Crystal record: Bi7Si (Pm-3m)

This crystal was built from Sb (Pm-3m) by replacing Sb by As, then replacing As by Si, then replacing 87.5% of the Si by Bi in an ordered pattern.

Method
Structure relaxed by r2SCAN in the program VASP. Also run on that structure: RPBE (GPAW). Relaxed separately: PBEsol (VASP) and the machine-learned potential PET-OMat-S.

Computing times, on virtual CPUs of a shared server
Method | k-points | One run
r2SCAN (VASP) | 8×8×8 | not given
r2SCAN (GPAW) | 8×8×8 | 14 min on 8 CPUs
PBEsol (VASP) | 8×8×8 | not given
RPBE (GPAW) | 8×8×8 | 4.3 min on 2 CPUs
PET-OMat-S | n/a | 1.1 s on 1 CPU
One run is the wall time to compute the 8-atom cell from scratch, at fixed geometry with those k-points, plus any analysis of its bands, orbitals and charges, which differs between methods.

A machine-learned potential finds that this structure, once disturbed, distorts and gains at least 74 meV per atom. The density of states is a broadened average over interpolated bands, and can be 20% or more from the value at the Fermi level itself.

Structure
data_Bi7Si
_symmetry_space_group_name_H-M 'Pm-3m'
_symmetry_Int_Tables_number 221
_cell_length_a 6.383
_cell_length_b 6.383
_cell_length_c 6.383
_cell_angle_alpha 90
_cell_angle_beta 90
_cell_angle_gamma 90
loop_
_atom_site_label
_atom_site_fract_x
_atom_site_fract_y
_atom_site_fract_z
Bi1 0 0 0
Bi2 0 0 0.5
Bi3 0 0.5 0.5
Si1 0.5 0.5 0.5

Properties
Property | Method and value
Formation energy (eV/atom) | r2SCAN gives 0.260, PBEsol gives 0.196, PET-OMat-S gives 0.235
Volume per atom (Å³) | r2SCAN gives 32.51, PBEsol gives 31.59, PET-OMat-S gives 33.32
Bulk modulus (GPa) | PET-OMat-S gives 44
Density of states within 0.4 eV of E_F (states/eV per atom) | RPBE gives 0.57

It has no band gap in r2SCAN, and the states at the Fermi level are mainly Bi p.

Stability
At 0 K, PBEsol finds it unstable, with imaginary vibration at the zone centre (down to 117i cm⁻¹). In r2SCAN it is unstable against its elements.